Relaxed structures: BaAlGeH

A uniaxial stress strained BaAlGeH along [0001]. Positive strain is tensile. The atoms and the rest of the lattice relaxed, so that the only stress is the imposed one.

BaAlGeH (P3m1), relaxed in r2SCAN (GPAW):
{"group": "P3m1", "cell": {"a": 4.355, "c": 5.275}, "sites": [["Al", "1a", 0, 0, 0.6415], ["Ba", "1b", "1/3", "2/3", 0.1019], ["Ge", "1c", "2/3", "1/3", 0.5543], ["H", "1a", 0, 0, 0.9683]]}

BaAlGeH (P3m1), -0.75% uniaxial strain along [0001], relaxed in PBEsol (VASP):
{"group": "P3m1", "cell": {"a": 4.334, "c": 5.051}, "sites": [["Al", "1a", 0, 0, 0.6358], ["Ba", "1b", "1/3", "2/3", 0.0974], ["Ge", "1c", "2/3", "1/3", 0.5522], ["H", "1a", 0, 0, 0.9806]]}

BaAlGeH (P3m1), -0.75% uniaxial strain along [0001], relaxed in LDA (Quantum ESPRESSO):
{"group": "P3m1", "cell": {"a": 4.297, "c": 5.006}, "sites": [["Al", "1a", 0, 0, 0.6348], ["Ba", "1b", "1/3", "2/3", 0.0973], ["Ge", "1c", "2/3", "1/3", 0.5537], ["H", "1a", 0, 0, 0.9803]]}

BaAlGeH (P3m1), -0.75% uniaxial strain along [0001], relaxed in r2SCAN (GPAW):
{"group": "P3m1", "cell": {"a": 4.36, "c": 5.236}, "sites": [["Al", "1a", 0, 0, 0.6408], ["Ba", "1b", "1/3", "2/3", 0.1013], ["Ge", "1c", "2/3", "1/3", 0.5543], ["H", "1a", 0, 0, 0.9695]]}

BaAlGeH (P3m1), -1.5% uniaxial strain along [0001], relaxed in PBEsol (VASP):
{"group": "P3m1", "cell": {"a": 4.339, "c": 5.013}, "sites": [["Al", "1a", 0, 0, 0.6348], ["Ba", "1b", "1/3", "2/3", 0.0968], ["Ge", "1c", "2/3", "1/3", 0.5523], ["H", "1a", 0, 0, 0.982]]}

BaAlGeH (P3m1), -1.5% uniaxial strain along [0001], relaxed in LDA (Quantum ESPRESSO):
{"group": "P3m1", "cell": {"a": 4.303, "c": 4.968}, "sites": [["Al", "1a", 0, 0, 0.6338], ["Ba", "1b", "1/3", "2/3", 0.0967], ["Ge", "1c", "2/3", "1/3", 0.5537], ["H", "1a", 0, 0, 0.9818]]}

BaAlGeH (P3m1), -1.5% uniaxial strain along [0001], relaxed in r2SCAN (GPAW):
{"group": "P3m1", "cell": {"a": 4.365, "c": 5.196}, "sites": [["Al", "1a", 0, 0, 0.6401], ["Ba", "1b", "1/3", "2/3", 0.1008], ["Ge", "1c", "2/3", "1/3", 0.5543], ["H", "1a", 0, 0, 0.9708]]}

BaAlGeH (P3m1), -2.25% uniaxial strain along [0001], relaxed in PBEsol (VASP):
{"group": "P3m1", "cell": {"a": 4.345, "c": 4.975}, "sites": [["Al", "1a", 0, 0, 0.6338], ["Ba", "1b", "1/3", "2/3", 0.0963], ["Ge", "1c", "2/3", "1/3", 0.5524], ["H", "1a", 0, 0, 0.9835]]}

BaAlGeH (P3m1), -2.25% uniaxial strain along [0001], relaxed in LDA (Quantum ESPRESSO):
{"group": "P3m1", "cell": {"a": 4.308, "c": 4.931}, "sites": [["Al", "1a", 0, 0, 0.6327], ["Ba", "1b", "1/3", "2/3", 0.0961], ["Ge", "1c", "2/3", "1/3", 0.554], ["H", "1a", 0, 0, 0.9832]]}

BaAlGeH (P3m1), -2.25% uniaxial strain along [0001], relaxed in r2SCAN (GPAW):
{"group": "P3m1", "cell": {"a": 4.37, "c": 5.157}, "sites": [["Al", "1a", 0, 0, 0.6394], ["Ba", "1b", "1/3", "2/3", 0.1002], ["Ge", "1c", "2/3", "1/3", 0.5542], ["H", "1a", 0, 0, 0.9722]]}

BaAlGeH (P3m1), -2.25% uniaxial strain along [0001], other dimensions held, relaxed in PBEsol (VASP):
{"group": "P3m1", "cell": {"a": 4.328, "c": 4.975}, "sites": [["Al", "1a", 0, 0, 0.6339], ["Ba", "1b", "1/3", "2/3", 0.0962], ["Ge", "1c", "2/3", "1/3", 0.5525], ["H", "1a", 0, 0, 0.9834]]}

BaAlGeH (P3m1), -2.25% uniaxial strain along [0001], other dimensions held, relaxed in LDA (Quantum ESPRESSO):
{"group": "P3m1", "cell": {"a": 4.291, "c": 4.931}, "sites": [["Al", "1a", 0, 0, 0.6327], ["Ba", "1b", "1/3", "2/3", 0.0961], ["Ge", "1c", "2/3", "1/3", 0.554], ["H", "1a", 0, 0, 0.9831]]}

BaAlGeH (P3m1), -2.25% uniaxial strain along [0001], other dimensions held, relaxed in r2SCAN (GPAW):
{"group": "P3m1", "cell": {"a": 4.355, "c": 5.157}, "sites": [["Al", "1a", 0, 0, 0.6394], ["Ba", "1b", "1/3", "2/3", 0.1001], ["Ge", "1c", "2/3", "1/3", 0.5543], ["H", "1a", 0, 0, 0.9721]]}
